Tetragonal Ba3Bi2Se7 from first principles

Ba3Bi2Se7 was derived from Ba3Bi2O7 (I4/mmm) by replacing O by Se.

We optimised the atoms and lattice with plane-wave r2SCAN in VASP, keeping the symmetry. For comparison we relaxed it with PBEsol (VASP) and the machine-learned potential MACE-MPA-0.

Computing times, on virtual CPUs of a shared Intel Xeon server
Method | k-points | One run
r2SCAN (VASP) | 7×7×7 | 3.1 min on 12 CPUs
PBEsol (VASP) | 7×7×7 | 3.8 min on 8 CPUs
mBEEF (VASP) | 7×7×7 | 6.8 min on 6 CPUs
MACE-MPA-0 | n/a | under 1 s on 1 CPU
One run is the wall time to compute the 12-atom cell from scratch, at fixed geometry with those k-points, plus any analysis of its bands, orbitals and charges, which differs between methods.

A machine-learned potential finds that this structure, once disturbed, distorts and gains at least 125 meV per atom. The density of states is a broadened average over interpolated bands, and can be 20% or more from the value at the Fermi level itself.

{"space_group": "I4/mmm (No. 139)", "abc_angstrom": [5.442, 5.442, 27.031], "angles": [90, 90, 90], "sites": [["Se", "2b", 0, 0, 0.5], ["Se", "4e", 0, 0, 0.2929], ["Se", "8g", 0, 0.5, 0.0913], ["Ba", "2a", 0, 0, 0], ["Ba", "4e", 0, 0, 0.175], ["Bi", "4e", 0, 0, 0.3925]]}

Property | Method and value
Formation energy (eV/atom) | r2SCAN gives −1.179, PBEsol gives −0.995, MACE-MPA-0 gives −1.039
Volume per atom (Å³) | r2SCAN gives 33.36, PBEsol gives 32.00, MACE-MPA-0 gives 34.36
Density of states within 0.4 eV of E_F (states/eV per atom) | r2SCAN gives 0.53, PBEsol gives 0.52

It has no band gap in r2SCAN, and the states at the Fermi level are mainly Se p. The hybrid HSE06 in the program VASP has no result, as it failed a test of convergence.

At 0 K, MACE-MPA-0 finds it unstable, with imaginary vibration at the zone centre (down to 47i cm⁻¹).